Zr4RuCu (Cmmm)

Zr4RuCu was derived from Ti4RhCu (Cmmm) by replacing Ti by Zr, then replacing Rh by Ru.

Method
We optimised the atoms and lattice with plane-wave r2SCAN, keeping the symmetry. For comparison we relaxed it with the hybrid HSE06, PBEsol and the machine-learned potential MACE-MPA-0.

Computing times, on virtual CPUs of a shared AMD EPYC server
Method | k-points | One run
r2SCAN | 9×9×8 | 68 s on 1 CPU
PBEsol | 9×9×8 | 50 s on 1 CPU
r2SCAN+rVV10 | 9×9×8 | 53 s on 1 CPU
HSE06 | 7×7×7 | 50 s on 6 CPUs
HISS | 7×7×7 | 56 s on 6 CPUs
MACE-MPA-0 | n/a | under 1 s on 1 CPU
One run is the wall time to compute the 6-atom cell from scratch, at fixed geometry with those k-points, plus any analysis of its bands, orbitals and charges, which differs between methods.

HSE06 tends to make a metal's bands too wide and its moments too large, so a GGA is often nearer to measurement. The density of states is a broadened average over interpolated bands, and can be 20% or more from the value at the Fermi level itself.

Structure
The crystal is orthorhombic (Cmmm). Its primitive cell in extended XYZ format, in Å:
6
Lattice="2.3134 -5.3809 0 2.3134 5.3809 0 0 0 4.6224" pbc="T T T"
Zr 2.313 -1.646 0
Zr 2.313 1.646 0
Zr 2.313 -3.749 2.311
Zr 2.313 3.749 2.311
Cu 2.313 0 2.311
Ru 0 0 0

Properties
Formation energy (eV/atom): r2SCAN gives −0.291, HSE06 gives −0.321, PBEsol gives −0.269, MACE-MPA-0 gives −0.272
Volume per atom (Å³): r2SCAN gives 19.18, HSE06 gives 19.11, PBEsol gives 18.60, MACE-MPA-0 gives 19.34
Bulk modulus (GPa): HSE06 gives 133, PBEsol gives 136, MACE-MPA-0 gives 142
Density of states at E_F (states/eV per atom): r2SCAN gives 0.59, HSE06 gives 0.51, PBEsol gives 0.63
Shear modulus (GPa): HSE06 gives 60, PBEsol gives 54, MACE-MPA-0 gives 48
Debye temperature from elasticity (K): HSE06 gives 349, PBEsol gives 331, MACE-MPA-0 gives 315

It has no band gap in r2SCAN, and the states at the Fermi level are mainly Zr d. It has none in HSE06 or HISS either.

Stability
At 0 K, r2SCAN finds no imaginary vibration at the zone centre.